Relaxed structures: Mn5Fe5B4Si2

Biaxial strain was applied to Mn5Fe5B4Si2 in the (001) plane. Positive strain is tensile. Indices refer to the conventional cell of the ordered crystal (Cm). On the tetragonal axes of the simpler crystal in which Mn and Fe aren't told apart, (001) is of the type {110}. The atoms and the rest of the lattice relaxed, so that the only stress is the imposed one.

Mn5Fe5B4Si2 (Cm), -1% biaxial strain in the (001) plane, spin-polarized, relaxed in PBEsol:
{"group": "Cm", "cell": {"a": 7.684, "b": 10.02, "c": 5.479, "beta": 134.52}, "sites": [["B", "2a", 0.1197, 0, 0.4956], ["B", "2a", 0.1206, 0.5, 0.744], ["B", "2a", 0.3763, 0, 0.2571], ["B", "2a", 0.3774, 0.5, 0.4975], ["Fe", "2a", 0.4993, 0.5, 0.9967], ["Fe", "4b", 0.3329, 0.1366, 0.5037], ["Fe", "4b", 0.3339, 0.363, 0.167], ["Mn", "2a", 0.0007, 0.5, 0.0023], ["Mn", "4b", 0.1657, 0.3617, 0.5], ["Mn", "4b", 0.1669, 0.1373, 0.8294], ["Si", "4b", 0.0037, 0.2494, 0.0032]]}

Mn5Fe5B4Si2 (Cm), -2% biaxial strain in the (001) plane, spin-polarized, relaxed in PBEsol:
{"group": "Cm", "cell": {"a": 7.606, "b": 9.919, "c": 5.47, "beta": 134.01}, "sites": [["B", "2a", 0.1211, 0.5, 0.4978], ["B", "2a", 0.1241, 0, 0.7465], ["B", "2a", 0.3744, 0, 0.4943], ["B", "2a", 0.3802, 0.5, 0.2546], ["Fe", "2a", 0.4968, 0.5, 0.9956], ["Fe", "4b", 0.1711, 0.1371, 0.505], ["Fe", "4b", 0.3362, 0.1377, 0.172], ["Mn", "2a", 0.002, 0.5, 0.0027], ["Mn", "4b", 0.1599, 0.3624, 0.825], ["Mn", "4b", 0.334, 0.3609, 0.499], ["Si", "4b", 0.4995, 0.2513, 0.0032]]}

Mn5Fe5B4Si2 (Cm), -3% biaxial strain in the (001) plane, spin-polarized, relaxed in PBEsol:
{"group": "Cm", "cell": {"a": 7.529, "b": 9.818, "c": 5.463, "beta": 133.44}, "sites": [["B", "2a", 0.1208, 0, 0.7493], ["B", "2a", 0.1275, 0.5, 0.507], ["B", "2a", 0.3748, 0.5, 0.2498], ["B", "2a", 0.3779, 0, 0.5019], ["Fe", "2a", 0.0039, 0, 0.0057], ["Fe", "4b", 0.1602, 0.3614, 0.8215], ["Fe", "4b", 0.3286, 0.3624, 0.4932], ["Mn", "2a", 0.4976, 0, 0.9967], ["Mn", "4b", 0.1662, 0.1396, 0.5026], ["Mn", "4b", 0.3433, 0.1379, 0.1807], ["Si", "4b", 0.0005, 0.2479, 0.9968]]}

Mn5Fe5B4Si2 (Cm), -3% biaxial strain in the (001) plane, other dimensions held, spin-polarized, relaxed in PBEsol:
{"group": "Cm", "cell": {"a": 7.529, "b": 9.818, "c": 5.406, "beta": 134.1}, "sites": [["B", "2a", 0.1205, 0, 0.4911], ["B", "2a", 0.1252, 0.5, 0.7505], ["B", "2a", 0.3711, 0, 0.2512], ["B", "2a", 0.3761, 0.5, 0.4992], ["Fe", "2a", 0.4987, 0.5, 0.9949], ["Fe", "4b", 0.3371, 0.3612, 0.1765], ["Fe", "4b", 0.3374, 0.1383, 0.5074], ["Mn", "2a", 0.0002, 0.5, 0.0028], ["Mn", "4b", 0.162, 0.3611, 0.4971], ["Mn", "4b", 0.164, 0.1381, 0.8208], ["Si", "4b", 0.0037, 0.2475, 0.0034]]}
